Orthorhombic ScZr4In from first principles

The starting structure is a calculated one from the Alexandria database (agm005888211).

How was it computed?
Structure relaxed by r2SCAN in our DFT code. Relaxed separately: the hybrid HSE06 (our DFT code), PBEsol (our DFT code) and the hybrid HSE12s+SOC (our DFT code).

Computing times, on virtual CPUs of a shared AMD EPYC server
Method | k-points | One run
r2SCAN (our DFT code) | 10×10×9 | 1.8 min on 1 CPU
r2SCAN (GPAW) | 10×10×9 | not given
PBEsol (our DFT code) | 10×10×9 | 85 s on 1 CPU
r2SCAN+SOC (our DFT code) | 10×10×9 | 98 s on 2 CPUs
HSE12s+SOC (our DFT code) | 8×8×7 | 3.7 min on 16 CPUs
HSE06 (our DFT code) | 8×8×7 | 37 s on 8 CPUs
One run is the wall time to compute the 6-atom cell from scratch, at fixed geometry with those k-points, plus any analysis of its bands, orbitals and charges, which differs between methods.

HSE06 tends to make a metal's bands too wide and its moments too large, so a GGA is often nearer to measurement. HSE12s+SOC tends to make a metal's bands too wide and its moments too large, so a GGA is often nearer to measurement. HSE12s is a refit of the screened hybrid HSE06, with more exact exchange of half the range. The density of states is a broadened average over interpolated bands, and can be 20% or more from the value at the Fermi level itself.

Where are the atoms?
The crystal is orthorhombic (Cmmm). Its primitive cell in extended XYZ format, in Å:
6
Lattice="2.2232 -7.2054 0 2.2232 7.2054 0 0 0 4.3109" pbc="T T T"
Sc 0 0 0
Zr 2.223 -2.41 0
Zr 2.223 2.41 0
Zr 2.223 -4.71 2.155
Zr 2.223 4.71 2.155
In 2.223 0 2.155

What is known of its stability?
At 0 K, PBEsol finds no imaginary vibration at the zone centre.

What does the calculation predict?
Property | Method and value
Formation energy (eV/atom) | r2SCAN gives −0.200, HSE06 gives −0.190, PBEsol gives −0.188
Volume per atom (Å³) | r2SCAN gives 23.02, HSE06 gives 23.23, PBEsol gives 22.02, HSE12s+SOC gives 23.33
Bulk modulus (GPa) | PBEsol gives 88
Density of states at E_F (states/eV per atom) | r2SCAN gives 1.05, HSE06 gives 0.62, PBEsol gives 1.18, HSE12s+SOC gives 0.69
Shear modulus (GPa) | PBEsol gives 32
Debye temperature from elasticity (K) | PBEsol gives 264
Highest phonon at Γ (cm⁻¹) | HSE06 gives 217, PBEsol gives 198

It has no band gap in r2SCAN, and the states at the Fermi level are mainly Zr d and Sc d. It has none in HSE12s+SOC or HSE06 either.